Hf8AlGa3 (P422)

Hf8AlGa3 was modelled from Hf2Ga (I4/mcm) by replacing 25% of the Ga by Al in an ordered pattern.

VASP relaxed the cell in PBE, with PBE PAW potentials (Al, Ga_d, Hf_pv), a 450 eV cutoff, Gaussian smearing of 0.1 eV. A copy was also relaxed with the machine-learned potential SevenNet-l3i5.

Computing times, on virtual CPUs of a shared server
Method | k-points | One run
PBE (VASP) | 6×5×5 | 4.2 min on 1 CPU
SevenNet-l3i5 | n/a | under 1 s on 1 CPU
One run is the wall time to compute the 12-atom cell from scratch, at fixed geometry with those k-points, plus any analysis of its bands, orbitals and charges, which differs between methods.

The density of states is a broadened average over interpolated bands, and can be 20% or more from the value at the Fermi level itself.

Formation energy (eV/atom): PBE gives −0.368, SevenNet-l3i5 gives −0.382
Volume per atom (Å³): PBE gives 19.95, SevenNet-l3i5 gives 19.96
Bulk modulus (GPa): SevenNet-l3i5 gives 121
Density of states within 0.4 eV of E_F (states/eV per atom): PBE gives 0.95

It has no band gap in PBE, and the states at the Fermi level are mainly Hf d.

At 0 K, SevenNet-l3i5 finds no imaginary vibration in a supercell of 24 atoms.

The crystal is tetragonal, P422 (No. 89), with a = 6.731 Å, c = 5.284 Å. Its sites are Al 1a (0, 0, 0); Ga 1d (1/2, 1/2, 1/2), 1b (0, 0, 1/2), 1c (1/2, 1/2, 0); Hf 8p (0.154, 0.348, 1/4).